Relaxed structures: Ga2NP

In Ga2NP, one Ga atom in 12 (site 1 of 6) was replaced by Si or Cd. All runs used one cell of 24 atoms, in which the atoms and the lattice relaxed.

Ga2NP (Cm), relaxed in r2SCAN:
{"group": "Cm", "cell": {"a": 18.211, "b": 3.51, "c": 5.78, "beta": 90.11}, "sites": [["Ga", "2a", 0.0546, 0.5, 0.9622], ["Ga", "2a", 0.0963, 0, 0.5253], ["Ga", "2a", 0.2376, 0, 0.0321], ["Ga", "2a", 0.2915, 0.5, 0.47], ["Ga", "2a", 0.3783, 0.5, 0.9672], ["Ga", "2a", 0.4415, 0, 0.535], ["N", "2a", 0.047, 0.5, 0.6253], ["N", "2a", 0.2836, 0.5, 0.1274], ["N", "2a", 0.3903, 0.5, 0.6248], ["P", "2a", 0.1145, 0, 0.1272], ["P", "2a", 0.2248, 0, 0.6272], ["P", "2a", 0.44, 0, 0.1263]]}

Ga2NP (Cm), relaxed in HSE06:
{"group": "Cm", "cell": {"a": 18.237, "b": 3.511, "c": 5.781, "beta": 90.12}, "sites": [["Ga", "2a", 0.0546, 0.5, 0.9616], ["Ga", "2a", 0.096, 0, 0.5258], ["Ga", "2a", 0.2378, 0, 0.0331], ["Ga", "2a", 0.2918, 0.5, 0.4695], ["Ga", "2a", 0.378, 0.5, 0.9665], ["Ga", "2a", 0.4415, 0, 0.536], ["N", "2a", 0.0469, 0.5, 0.625], ["N", "2a", 0.2837, 0.5, 0.1273], ["N", "2a", 0.3903, 0.5, 0.6245], ["P", "2a", 0.1147, 0, 0.1272], ["P", "2a", 0.2247, 0, 0.6272], ["P", "2a", 0.44, 0, 0.1264]]}

Si substituting for Ga (site 1 of 6) in Ga2NP (Cm), 1 in 12, relaxed in r2SCAN:
24
Lattice="-0.0049 -3.5516 5.7401 0.0079 -3.5518 -5.7401 9.0284 1.7719 -0.0102" pbc="T T T"
P 2.079 -3.525 -5.053
Ga 5.278 -1.835 -3.059
Ga 1.684 -3.52 -2.751
Si 7.954 -3.553 -2.653
N 0.675 -5.312 -2.209
P 4.007 -3.572 -2.157
N 7.093 -2.046 -2.172
N 0.862 -1.777 -2.124
Ga 0.955 -5.32 -0.247
Ga 6.868 -5.283 -0.177
Ga 1.007 -1.778 -0.183
Ga 6.862 -1.827 -0.187
Ga 4.298 -3.559 0.177
Ga 4.322 -0.001 0.151
N 5.131 -5.334 0.706
P 2.061 -3.573 0.719
N 5.126 -1.778 0.702
P 7.961 -3.552 0.798
P 7.929 -0.006 0.753
Ga 5.289 -1.729 2.675
Ga 1.732 -3.593 3.022
Ga 7.95 -3.54 3.145
P 4.157 -3.548 3.56
N 7.104 -1.521 3.571

Si substituting for Ga (site 1 of 6) in Ga2NP (Cm), 1 in 12, relaxed in PBEsol:
24
Lattice="-0.0039 -3.5425 5.7288 0.0071 -3.5428 -5.729 9.014 1.7671 -0.0087" pbc="T T T"
P 2.081 -3.515 -5.041
Ga 5.267 -1.83 -3.054
Ga 1.672 -3.511 -2.743
Si 7.939 -3.544 -2.647
N 0.678 -5.301 -2.211
P 3.994 -3.563 -2.151
N 7.084 -2.022 -2.169
N 0.852 -1.773 -2.119
Ga 0.96 -5.307 -0.252
Ga 6.858 -5.271 -0.179
Ga 1.011 -1.775 -0.181
Ga 6.852 -1.821 -0.188
Ga 4.299 -3.55 0.181
Ga 4.322 -0.001 0.153
N 5.124 -5.32 0.705
P 2.064 -3.567 0.721
N 5.119 -1.773 0.7
P 7.953 -3.543 0.799
P 7.92 -0.005 0.758
Ga 5.281 -1.724 2.668
Ga 1.719 -3.58 3.022
Ga 7.929 -3.536 3.144
P 4.14 -3.538 3.551
N 7.095 -1.534 3.563

Si substituting for Ga (site 1 of 6) in Ga2NP (Cm), 1 in 12, relaxed in HSE06:
24
Lattice="-0.0042 -3.5508 5.742 0.0068 -3.5509 -5.7421 9.0311 1.7719 -0.0088" pbc="T T T"
P 2.082 -3.523 -5.053
Ga 5.286 -1.834 -3.061
Ga 1.678 -3.515 -2.751
Si 7.955 -3.553 -2.649
N 0.674 -5.313 -2.213
P 4.006 -3.57 -2.157
N 7.096 -2.047 -2.172
N 0.857 -1.774 -2.126
Ga 0.952 -5.32 -0.253
Ga 6.869 -5.284 -0.182
Ga 1.007 -1.776 -0.188
Ga 6.864 -1.825 -0.191
Ga 4.307 -3.558 0.182
Ga 4.331 -0.001 0.157
N 5.136 -5.332 0.707
P 2.064 -3.573 0.717
N 5.131 -1.777 0.703
P 7.963 -3.552 0.802
P 7.932 -0.005 0.76
Ga 5.297 -1.73 2.674
Ga 1.725 -3.591 3.021
Ga 7.94 -3.539 3.158
P 4.15 -3.548 3.563
N 7.107 -1.52 3.572

Cd substituting for Ga (site 1 of 6) in Ga2NP (Cm), 1 in 12, relaxed in r2SCAN:
24
Lattice="-0.0033 -3.4663 5.8495 0.003 -3.4676 -5.8503 9.3054 1.7339 -0.0049" pbc="T T T"
P 2.149 -3.494 -5.073
Ga 5.457 -1.699 -3.121
Ga 1.831 -3.48 -2.76
Cd 8.24 -3.469 -2.703
P 4.199 -3.449 -2.181
N 0.869 -1.732 -2.231
N 7.134 -1.566 -2.169
N 1.105 -5.192 -2.111
Ga 1 -1.731 -0.287
Ga 1.053 -5.196 -0.2
Ga 6.991 -5.24 -0.244
Ga 6.993 -1.695 -0.239
Ga 4.413 -3.464 0.177
Ga 4.398 -0.005 0.195
N 5.286 -5.2 0.744
P 8.213 -3.468 0.699
P 8.245 0.001 0.668
P 2.154 -3.434 0.768
N 5.29 -1.736 0.753
Ga 5.425 -1.775 2.739
Ga 8.184 -3.467 3.132
Ga 1.807 -3.448 3.084
P 4.11 -3.493 3.69
N 7.116 -1.903 3.677

Cd substituting for Ga (site 1 of 6) in Ga2NP (Cm), 1 in 12, relaxed in PBEsol:
24
Lattice="-0.0061 -3.4506 5.8425 0.0057 -3.4518 -5.8433 9.2915 1.7262 -0.0092" pbc="T T T"
P 2.155 -3.48 -5.068
Ga 5.451 -1.692 -3.122
Ga 1.819 -3.463 -2.76
Cd 8.223 -3.453 -2.705
P 4.182 -3.434 -2.181
N 0.865 -1.725 -2.235
N 7.128 -1.568 -2.17
N 1.086 -5.168 -2.114
Ga 1.002 -1.723 -0.294
Ga 1.051 -5.172 -0.201
Ga 6.984 -5.215 -0.247
Ga 6.986 -1.689 -0.242
Ga 4.411 -3.448 0.175
Ga 4.398 -0.005 0.194
N 5.283 -5.176 0.741
P 8.208 -3.452 0.705
P 8.243 0.001 0.674
P 2.158 -3.416 0.767
N 5.287 -1.728 0.75
Ga 5.415 -1.766 2.732
Ga 8.171 -3.451 3.126
Ga 1.793 -3.433 3.078
P 4.093 -3.477 3.685
N 7.106 -1.886 3.669

Cd substituting for Ga (site 1 of 6) in Ga2NP (Cm), 1 in 12, relaxed in HSE06:
24
Lattice="-0.0061 -3.4542 5.8577 0.0061 -3.4554 -5.8585 9.3384 1.7274 -0.0095" pbc="T T T"
P 2.167 -3.482 -5.08
Ga 5.494 -1.694 -3.139
Ga 1.823 -3.467 -2.765
Cd 8.271 -3.457 -2.712
P 4.199 -3.436 -2.182
N 0.867 -1.726 -2.234
N 7.16 -1.566 -2.178
N 1.099 -5.175 -2.115
Ga 7.017 -5.219 -0.252
Ga 1.003 -1.725 -0.293
Ga 1.054 -5.178 -0.204
Ga 7.019 -1.692 -0.247
Ga 4.432 -3.452 0.185
Ga 4.419 -0.005 0.202
N 5.311 -5.182 0.74
P 8.248 -3.456 0.703
P 8.278 0.001 0.663
P 2.169 -3.422 0.771
N 5.315 -1.729 0.75
Ga 5.459 -1.768 2.732
Ga 8.207 -3.455 3.142
Ga 1.799 -3.437 3.089
P 4.116 -3.483 3.695
N 7.139 -1.891 3.677
